Relaxed structures: ScInN2

Films of ScInN2 with (10-10) faces were cut to different thicknesses. Each has the bulk's composition, and bare surfaces. Indices refer to the conventional cell of the ordered crystal (R-3m). On the cubic axes of the simpler crystal in which Sc and In aren't told apart, (10-10) is of the type {211}. The in-plane lattice was held at the bulk's, and all atoms relaxed.

The (10-10) surface of ScInN2 (R-3m), 4.7 Å film, relaxed in PBEsol (Quantum ESPRESSO):
20
Lattice="3.2462 0 0 0 15.5392 0 0 0 16.755" pbc="T T F"
In 1.623 14.529 5.893
Sc 1.623 5.479 6.22
N 1.623 1.086 6.496
N 0 6.345 6.939
In 0 2.361 7.183
N 1.623 9.518 7.271
N 1.623 3.89 7.473
N 0 14.25 7.476
Sc 0 10.482 8.004
Sc 1.623 0 8.377
In 1.623 7.77 8.377
Sc 0 5.058 8.751
N 0 1.289 9.279
N 1.623 11.649 9.282
N 1.623 6.021 9.484
In 0 13.178 9.572
N 0 9.194 9.816
N 1.623 14.453 10.259
Sc 1.623 10.06 10.535
In 1.623 1.011 10.862
